Relaxed structures: Mg3ZnGe2O8

In Mg3ZnGe2O8, one Ge atom in 4 was replaced by Si, In or Sb. All runs used one cell of 28 atoms, in which the atoms and the lattice relaxed.

Si substituting for Ge in Mg3ZnGe2O8 (R-3m), 1 in 4, relaxed in r2SCAN (VASP):
28
Lattice="-4.1248 0 4.1248 0 4.1248 -4.1248 -4.0719 -4.0719 -8.1967" pbc="T T T"
O -5.112 -0.987 -9.237
O -3.055 1.07 -9.23
Ge -4.088 0.037 -8.213
O -3.055 -0.981 -7.18
O -5.105 1.07 -7.18
O -5.182 -2.986 -7.111
O -7.111 -1.057 -7.111
Ge -2.039 2.086 -6.164
Si -6.14 -2.015 -6.14
O -7.111 -2.986 -5.182
O -5.178 -1.054 -5.178
O -3.08 1.045 -5.158
Mg -3.079 -1.011 -5.136
Mg -5.136 1.045 -5.136
O -1.004 3.12 -5.129
Zn -7.18 -3.055 -3.055
Mg -5.136 -1.011 -3.079
O -3.08 -1.033 -3.08
O -5.158 1.045 -3.08
Zn -3.075 1.05 -3.075
O -1.002 1.049 -3.076
O -3.076 3.123 -3.076
Mg -1.016 3.109 -3.074
O -5.14 -1.015 -1.015
O -3.076 1.049 -1.002
Mg -1.016 1.051 -1.016
Mg -3.074 3.109 -1.016
Ge -4.111 0.014 0.014

Si substituting for Ge in Mg3ZnGe2O8 (R-3m), 1 in 4, relaxed in PBEsol (VASP):
28
Lattice="-4.1336 0 4.1336 0 4.1336 -4.1336 -4.0749 -4.0749 -8.2085" pbc="T T T"
O -5.12 -0.986 -9.253
O -3.059 1.075 -9.248
Ge -4.094 0.039 -8.228
O -3.059 -0.981 -7.192
O -5.114 1.075 -7.192
O -5.185 -2.989 -7.123
O -7.123 -1.051 -7.123
Ge -2.04 2.094 -6.173
Si -6.146 -2.013 -6.146
O -7.123 -2.989 -5.185
O -5.181 -1.047 -5.181
O -3.083 1.051 -5.164
Mg -3.082 -1.009 -5.143
Mg -5.143 1.051 -5.143
O -1.004 3.129 -5.138
Zn -7.191 -3.057 -3.057
Mg -5.143 -1.009 -3.082
O -3.083 -1.031 -3.083
O -5.164 1.051 -3.083
Zn -3.079 1.054 -3.079
O -1.004 1.051 -3.082
O -3.082 3.129 -3.082
Mg -1.018 3.116 -3.081
O -5.15 -1.016 -1.016
O -3.082 1.051 -1.004
Mg -1.018 1.052 -1.018
Mg -3.081 3.116 -1.018
Ge -4.12 0.014 0.014

In substituting for Ge in Mg3ZnGe2O8 (R-3m), 1 in 4, spin-polarized, relaxed in r2SCAN (VASP):
28
Lattice="-4.1884 0 4.1884 0 4.1884 -4.1884 -4.1774 -4.1774 -8.3657" pbc="T T T"
O -5.233 -1.045 -9.421
O -3.147 1.041 -9.418
Ge -4.201 -0.013 -8.389
O -5.147 -3.251 -7.439
O -7.439 -0.959 -7.439
O -3.147 -1.042 -7.336
O -5.23 1.041 -7.336
Ge -2.084 2.105 -6.272
In -6.212 -2.023 -6.212
O -1.069 3.12 -5.257
Mg -3.106 -1.01 -5.198
Mg -5.198 1.082 -5.198
O -3.116 1.072 -5.248
O -7.439 -3.251 -5.147
O -5.055 -0.866 -5.055
Zn -7.349 -3.161 -3.161
Mg -1.068 3.12 -3.186
O -3.116 -1.059 -3.116
Mg -5.198 -1.01 -3.106
Zn -3.145 1.043 -3.145
O -1.02 1.043 -3.145
O -5.248 1.072 -3.116
O -3.145 3.168 -3.145
Mg -1.068 1.003 -1.068
Mg -3.186 3.12 -1.068
O -5.226 -1.038 -1.038
O -3.145 1.043 -1.02
Ge -4.189 -0.001 -0.001

In substituting for Ge in Mg3ZnGe2O8 (R-3m), 1 in 4, spin-polarized, relaxed in PBEsol (VASP):
28
Lattice="-4.1962 0 4.1962 0 4.1962 -4.1962 -4.1774 -4.1774 -8.3736" pbc="T T T"
O -5.238 -1.042 -9.434
O -3.147 1.049 -9.43
Ge -4.205 -0.009 -8.402
O -5.149 -3.246 -7.442
O -7.442 -0.952 -7.442
O -3.147 -1.037 -7.343
O -5.234 1.049 -7.343
Ge -2.083 2.113 -6.279
In -6.218 -2.022 -6.218
O -3.119 1.077 -5.253
O -1.067 3.129 -5.263
Mg -3.109 -1.009 -5.205
Mg -5.205 1.087 -5.205
O -7.442 -3.246 -5.149
O -5.06 -0.864 -5.06
Zn -7.357 -3.161 -3.161
O -1.024 1.045 -3.151
Mg -1.067 3.129 -3.188
O -3.151 3.172 -3.151
O -3.119 -1.057 -3.119
Mg -5.205 -1.009 -3.109
Zn -3.149 1.047 -3.149
O -5.253 1.077 -3.119
Mg -1.067 1.008 -1.067
Mg -3.188 3.129 -1.067
O -5.235 -1.039 -1.039
O -3.151 1.045 -1.024
Ge -4.197 -0.001 -0.001

Sb substituting for Ge in Mg3ZnGe2O8 (R-3m), 1 in 4, spin-polarized, relaxed in r2SCAN (VASP):
28
Lattice="-4.1901 0 4.1901 0 4.1901 -4.1901 -4.1881 -4.1881 -8.3782" pbc="T T T"
O -5.235 -1.045 -9.425
O -3.143 1.047 -9.408
Ge -4.192 -0.002 -8.382
O -5.213 -3.25 -7.44
O -7.44 -1.023 -7.44
O -3.143 -1.028 -7.333
O -5.218 1.047 -7.333
Ge -2.089 2.101 -6.279
Sb -6.25 -2.06 -6.25
O -3.123 1.067 -5.252
O -1.066 3.124 -5.256
O -7.44 -3.25 -5.213
Mg -3.096 -1.016 -5.206
Mg -5.206 1.094 -5.206
O -5.074 -0.884 -5.074
Zn -3.153 1.037 -3.153
O -1.031 1.037 -3.153
Mg -1.08 3.11 -3.186
O -3.153 3.159 -3.153
Zn -7.34 -3.15 -3.15
O -3.123 -1.062 -3.123
Mg -5.206 -1.016 -3.096
O -5.252 1.067 -3.123
Mg -1.08 1.005 -1.08
Mg -3.186 3.11 -1.08
O -5.229 -1.039 -1.039
O -3.153 1.037 -1.031
Ge -4.193 -0.003 -0.003

Sb substituting for Ge in Mg3ZnGe2O8 (R-3m), 1 in 4, spin-polarized, relaxed in PBEsol (VASP) (doubtful):
28
Lattice="-4.2066 0 4.2066 0 4.2066 -4.2066 -4.1681 -4.1681 -8.3747" pbc="T T T"
O -5.225 -1.018 -9.431
O -3.128 1.079 -9.414
Ge -4.181 0.026 -8.387
O -5.164 -3.221 -7.428
O -7.428 -0.957 -7.428
O -3.128 -1.001 -7.334
O -5.207 1.079 -7.334
Sb -6.26 -2.053 -6.26
Ge -2.09 2.117 -6.296
O -3.125 1.082 -5.256
O -1.066 3.141 -5.272
O -7.428 -3.221 -5.164
Mg -3.094 -1.004 -5.21
Mg -5.21 1.113 -5.21
O -5.1 -0.894 -5.1
Zn -3.153 1.054 -3.153
O -1.024 1.051 -3.156
Mg -1.079 3.128 -3.196
O -3.156 3.183 -3.156
Zn -7.327 -3.12 -3.12
Mg -5.21 -1.004 -3.094
O -3.125 -1.049 -3.125
O -5.256 1.082 -3.125
Mg -1.079 1.011 -1.079
Mg -3.196 3.128 -1.079
O -5.237 -1.03 -1.03
O -3.156 1.051 -1.024
Ge -4.201 0.006 0.006
